Relaxed structures: SrPd2SiAs

In SrPd2SiAs, every Pd atom was replaced by Cu, Zn or Rh. Each began in the structure of SrPd2SiAs, and the atoms and the lattice relaxed within its symmetry.

SrPd2SiAs (I4mm), relaxed in LDA (VASP):
{"group": "I4mm", "cell": {"a": 4.258, "c": 10.012}, "sites": [["As", "2a", 0, 0, 0.6121], ["Pd", "4b", 0, 0.5, 0.2533], ["Si", "2a", 0, 0, 0.3683], ["Sr", "2a", 0, 0, 0]]}

SrPd2SiAs (I4mm), relaxed in SG4 (VASP):
{"group": "I4mm", "cell": {"a": 4.285, "c": 10.081}, "sites": [["As", "2a", 0, 0, 0.612], ["Pd", "4b", 0, 0.5, 0.2533], ["Si", "2a", 0, 0, 0.3686], ["Sr", "2a", 0, 0, 0.9999]]}

SrPd2SiAs (I4mm), relaxed in r2SCAN+rVV10 (our DFT code):
{"group": "I4mm", "cell": {"a": 4.302, "c": 10.141}, "sites": [["As", "2a", 0, 0, 0.6093], ["Pd", "4b", 0, 0.5, 0.2544], ["Si", "2a", 0, 0, 0.3686], ["Sr", "2a", 0, 0, 0.0003]]}

SrPd2SiAs (I4mm), relaxed in HSE06 (our DFT code):
{"group": "I4mm", "cell": {"a": 4.332, "c": 10.083}, "sites": [["As", "2a", 0, 0, 0.6108], ["Pd", "4b", 0, 0.5, 0.2539], ["Si", "2a", 0, 0, 0.3681], ["Sr", "2a", 0, 0, 0.0002]]}

SrPd2SiAs (I4mm), relaxed in HSE12s (our DFT code):
{"group": "I4mm", "cell": {"a": 4.337, "c": 10.032}, "sites": [["As", "2a", 0, 0, 0.6107], ["Pd", "4b", 0, 0.5, 0.2539], ["Si", "2a", 0, 0, 0.3682], ["Sr", "2a", 0, 0, 0.0003]]}

SrPd2SiAs (I4mm), relaxed in optB88-vdW (SIESTA):
{"group": "I4mm", "cell": {"a": 4.382, "c": 10.274}, "sites": [["As", "2a", 0, 0, 0.6088], ["Pd", "4b", 0, 0.5, 0.2554], ["Si", "2a", 0, 0, 0.3675], ["Sr", "2a", 0, 0, 0]]}

SrCu2SiAs (I4mm), relaxed in PBEsol (our DFT code):
{"group": "I4mm", "cell": {"a": 4.144, "c": 10.109}, "sites": [["As", "2a", 0, 0, 0.6138], ["Cu", "4b", 0, 0.5, 0.2532], ["Si", "2a", 0, 0, 0.368], ["Sr", "2a", 0, 0, 0.9987]]}

SrCu2SiAs (I4mm), relaxed in LDA (VASP):
{"group": "I4mm", "cell": {"a": 4.11, "c": 10.025}, "sites": [["As", "2a", 0, 0, 0.6144], ["Cu", "4b", 0, 0.5, 0.253], ["Si", "2a", 0, 0, 0.3679], ["Sr", "2a", 0, 0, 0.9987]]}

SrCu2SiAs (I4mm), relaxed in SG4 (VASP):
{"group": "I4mm", "cell": {"a": 4.146, "c": 10.118}, "sites": [["As", "2a", 0, 0, 0.6138], ["Cu", "4b", 0, 0.5, 0.2529], ["Si", "2a", 0, 0, 0.3687], ["Sr", "2a", 0, 0, 0.9987]]}

SrCu2SiAs (I4mm), relaxed in r2SCAN+rVV10 (our DFT code):
{"group": "I4mm", "cell": {"a": 4.168, "c": 10.156}, "sites": [["As", "2a", 0, 0, 0.6123], ["Cu", "4b", 0, 0.5, 0.2539], ["Si", "2a", 0, 0, 0.3678], ["Sr", "2a", 0, 0, 0.9991]]}

SrCu2SiAs (I4mm), relaxed in HSE06 (our DFT code):
{"group": "I4mm", "cell": {"a": 4.211, "c": 10.202}, "sites": [["As", "2a", 0, 0, 0.6104], ["Cu", "4b", 0, 0.5, 0.2534], ["Si", "2a", 0, 0, 0.3704], ["Sr", "2a", 0, 0, 0.9994]]}

SrCu2SiAs (I4mm), relaxed in HSE12s (our DFT code):
{"group": "I4mm", "cell": {"a": 4.222, "c": 10.219}, "sites": [["As", "2a", 0, 0, 0.6091], ["Cu", "4b", 0, 0.5, 0.2533], ["Si", "2a", 0, 0, 0.3715], ["Sr", "2a", 0, 0, 0.9999]]}

SrCu2SiAs (I4mm), relaxed in optB88-vdW (SIESTA):
{"group": "I4mm", "cell": {"a": 4.241, "c": 10.354}, "sites": [["As", "2a", 0, 0, 0.6098], ["Cu", "4b", 0, 0.5, 0.2553], ["Si", "2a", 0, 0, 0.3673], ["Sr", "2a", 0, 0, 0.9993]]}

SrZn2SiAs (I4mm), unstable to distortion according to a learned potential, relaxed in PBEsol (our DFT code):
{"group": "I4mm", "cell": {"a": 4.181, "c": 11.232}, "sites": [["As", "2a", 0, 0, 0.6076], ["Si", "2a", 0, 0, 0.3714], ["Sr", "2a", 0, 0, 0.997], ["Zn", "4b", 0, 0.5, 0.2555]]}

SrZn2SiAs (I4mm), unstable to distortion according to a learned potential, relaxed in LDA (VASP):
{"group": "I4mm", "cell": {"a": 4.145, "c": 11.114}, "sites": [["As", "2a", 0, 0, 0.6079], ["Si", "2a", 0, 0, 0.3708], ["Sr", "2a", 0, 0, 0.9973], ["Zn", "4b", 0, 0.5, 0.2555]]}

SrZn2SiAs (I4mm), unstable to distortion according to a learned potential, relaxed in SG4 (VASP):
{"group": "I4mm", "cell": {"a": 4.183, "c": 11.21}, "sites": [["As", "2a", 0, 0, 0.6074], ["Si", "2a", 0, 0, 0.3721], ["Sr", "2a", 0, 0, 0.9969], ["Zn", "4b", 0, 0.5, 0.2553]]}

SrZn2SiAs (I4mm), unstable to distortion according to a learned potential, relaxed in r2SCAN+rVV10 (our DFT code):
{"group": "I4mm", "cell": {"a": 4.2, "c": 11.345}, "sites": [["As", "2a", 0, 0, 0.6088], ["Si", "2a", 0, 0, 0.3679], ["Sr", "2a", 0, 0, 0.9987], ["Zn", "4b", 0, 0.5, 0.2558]]}

SrZn2SiAs (I4mm), unstable to distortion according to a learned potential, relaxed in HSE06 (our DFT code):
{"group": "I4mm", "cell": {"a": 4.254, "c": 11.347}, "sites": [["As", "2a", 0, 0, 0.6064], ["Si", "2a", 0, 0, 0.3693], ["Sr", "2a", 0, 0, 0.9992], ["Zn", "4b", 0, 0.5, 0.2561]]}

SrZn2SiAs (I4mm), unstable to distortion according to a learned potential, relaxed in HSE12s (our DFT code):
{"group": "I4mm", "cell": {"a": 4.261, "c": 11.348}, "sites": [["As", "2a", 0, 0, 0.6062], ["Si", "2a", 0, 0, 0.37], ["Sr", "2a", 0, 0, 0.9991], ["Zn", "4b", 0, 0.5, 0.2559]]}

SrZn2SiAs (I4mm), unstable to distortion according to a learned potential, relaxed in optB88-vdW (SIESTA):
{"group": "I4mm", "cell": {"a": 4.217, "c": 11.721}, "sites": [["As", "2a", 0, 0, 0.6079], ["Si", "2a", 0, 0, 0.3706], ["Sr", "2a", 0, 0, 0.9981], ["Zn", "4b", 0, 0.5, 0.2552]]}

SrRh2SiAs (I4mm), relaxed in LDA (VASP):
{"group": "I4mm", "cell": {"a": 4.082, "c": 10.513}, "sites": [["As", "2a", 0, 0, 0.6206], ["Rh", "4b", 0, 0.5, 0.2521], ["Si", "2a", 0, 0, 0.3632], ["Sr", "2a", 0, 0, 0.9989]]}

SrRh2SiAs (I4mm), relaxed in SG4 (VASP):
{"group": "I4mm", "cell": {"a": 4.105, "c": 10.571}, "sites": [["As", "2a", 0, 0, 0.6205], ["Rh", "4b", 0, 0.5, 0.252], ["Si", "2a", 0, 0, 0.3636], ["Sr", "2a", 0, 0, 0.9988]]}

SrRh2SiAs (I4mm), relaxed in r2SCAN+rVV10 (our DFT code):
{"group": "I4mm", "cell": {"a": 4.121, "c": 10.7}, "sites": [["As", "2a", 0, 0, 0.6222], ["Rh", "4b", 0, 0.5, 0.2527], ["Si", "2a", 0, 0, 0.3602], ["Sr", "2a", 0, 0, 0.9992]]}

SrRh2SiAs (I4mm), relaxed in HSE06 (our DFT code):
{"group": "I4mm", "cell": {"a": 4.108, "c": 10.744}, "sites": [["As", "2a", 0, 0, 0.6233], ["Rh", "4b", 0, 0.5, 0.2525], ["Si", "2a", 0, 0, 0.3595], ["Sr", "2a", 0, 0, 0.9991]]}

SrRh2SiAs (I4mm), relaxed in HSE12s (our DFT code):
{"group": "I4mm", "cell": {"a": 4.095, "c": 10.719}, "sites": [["As", "2a", 0, 0, 0.6232], ["Rh", "4b", 0, 0.5, 0.2526], ["Si", "2a", 0, 0, 0.3596], ["Sr", "2a", 0, 0, 0.999]]}

SrRh2SiAs (I4mm), relaxed in optB88-vdW (SIESTA):
{"group": "I4mm", "cell": {"a": 4.21, "c": 10.677}, "sites": [["As", "2a", 0, 0, 0.6189], ["Rh", "4b", 0, 0.5, 0.2538], ["Si", "2a", 0, 0, 0.3614], ["Sr", "2a", 0, 0, 0.999]]}

SrCu2SiAs (I4mm), held on the lattice of SrPd2SiAs, relaxed in r2SCAN (our DFT code):
{"group": "I4mm", "cell": {"a": 4.322, "c": 10.173}, "sites": [["As", "2a", 0, 0, 0.6123], ["Cu", "4b", 0, 0.5, 0.2549], ["Si", "2a", 0, 0, 0.3656], ["Sr", "2a", 0, 0, 0.9992]]}

SrCu2SiAs (I4mm), held on the lattice of SrPd2SiAs, relaxed in PBEsol (our DFT code):
{"group": "I4mm", "cell": {"a": 4.29, "c": 10.073}, "sites": [["As", "2a", 0, 0, 0.6151], ["Cu", "4b", 0, 0.5, 0.2539], ["Si", "2a", 0, 0, 0.3655], ["Sr", "2a", 0, 0, 0.9986]]}

SrCu2SiAs (I4mm), held on the lattice of SrPd2SiAs, relaxed in LDA (VASP):
{"group": "I4mm", "cell": {"a": 4.258, "c": 10.012}, "sites": [["As", "2a", 0, 0, 0.6158], ["Cu", "4b", 0, 0.5, 0.2537], ["Si", "2a", 0, 0, 0.3653], ["Sr", "2a", 0, 0, 0.9986]]}

SrCu2SiAs (I4mm), held on the lattice of SrPd2SiAs, relaxed in SG4 (VASP):
{"group": "I4mm", "cell": {"a": 4.284, "c": 10.081}, "sites": [["As", "2a", 0, 0, 0.615], ["Cu", "4b", 0, 0.5, 0.2535], ["Si", "2a", 0, 0, 0.3663], ["Sr", "2a", 0, 0, 0.9987]]}

SrCu2SiAs (I4mm), held on the lattice of SrPd2SiAs, relaxed in r2SCAN+rVV10 (our DFT code):
{"group": "I4mm", "cell": {"a": 4.301, "c": 10.146}, "sites": [["As", "2a", 0, 0, 0.6127], ["Cu", "4b", 0, 0.5, 0.2546], ["Si", "2a", 0, 0, 0.3659], ["Sr", "2a", 0, 0, 0.9992]]}

SrCu2SiAs (I4mm), held on the lattice of SrPd2SiAs, relaxed in HSE06 (our DFT code):
{"group": "I4mm", "cell": {"a": 4.331, "c": 10.086}, "sites": [["As", "2a", 0, 0, 0.6107], ["Cu", "4b", 0, 0.5, 0.2538], ["Si", "2a", 0, 0, 0.3688], ["Sr", "2a", 0, 0, 0.9998]]}

SrCu2SiAs (I4mm), held on the lattice of SrPd2SiAs, relaxed in HSE12s (our DFT code):
{"group": "I4mm", "cell": {"a": 4.335, "c": 10.038}, "sites": [["As", "2a", 0, 0, 0.6102], ["Cu", "4b", 0, 0.5, 0.2535], ["Si", "2a", 0, 0, 0.3697], ["Sr", "2a", 0, 0, 0]]}

SrCu2SiAs (I4mm), held on the lattice of SrPd2SiAs, relaxed in optB88-vdW (SIESTA):
{"group": "I4mm", "cell": {"a": 4.383, "c": 10.272}, "sites": [["As", "2a", 0, 0, 0.6106], ["Cu", "4b", 0, 0.5, 0.256], ["Si", "2a", 0, 0, 0.3648], ["Sr", "2a", 0, 0, 0.9997]]}
